Relaxed structures: Na2BrCl

One point defect at a time was put into Na2BrCl: Cl-on-Br antisite; Li interstitial. The perfect cell has 32 atoms. Its lattice was held, and the atoms relaxed.

A neutral Cl-on-Br antisite in Na2BrCl (P4/mmm), 32-atom cell, relaxed in PBEsol (Quantum ESPRESSO):
{"group": "I4/mmm", "cell": {"a": 11.573, "c": 11.562}, "sites": [["Br", "2a", 0, 0, 0], ["Br", "4c", 0, 0.5, 0], ["Br", "8h", 0.2494, 0.2494, 0.5], ["Cl", "2b", 0, 0, 0.5], ["Cl", "16n", 0, 0.2489, 0.2511], ["Na", "4d", 0, 0.5, 0.25], ["Na", "4e", 0, 0, 0.2555], ["Na", "8f", 0.25, 0.25, 0.25], ["Na", "8i", 0, 0.25, 0], ["Na", "8j", 0, 0.2441, 0.5]]}

A neutral Li interstitial in Na2BrCl (P4/mmm), 32-atom cell, relaxed in PBEsol (Quantum ESPRESSO):
{"group": "Fmm2", "cell": {"a": 16.366, "b": 16.366, "c": 11.562}, "sites": [["Br", "8d", 0.1187, 0, 0.3841], ["Br", "8d", 0.1286, 0, 0.879], ["Br", "16e", 0.1254, 0.2467, 0.8719], ["Cl", "8c", 0, 0.1181, 0.6198], ["Cl", "8c", 0, 0.1271, 0.1184], ["Cl", "16e", 0.244, 0.1271, 0.1278], ["Li", "4a", 0, 0, 0.5176], ["Na", "8c", 0, 0.1215, 0.8735], ["Na", "8c", 0, 0.1375, 0.3516], ["Na", "8d", 0.1203, 0, 0.1259], ["Na", "8d", 0.1519, 0, 0.6392], ["Na", "16e", 0.1261, 0.2475, 0.6214], ["Na", "16e", 0.2478, 0.1267, 0.3787]]}
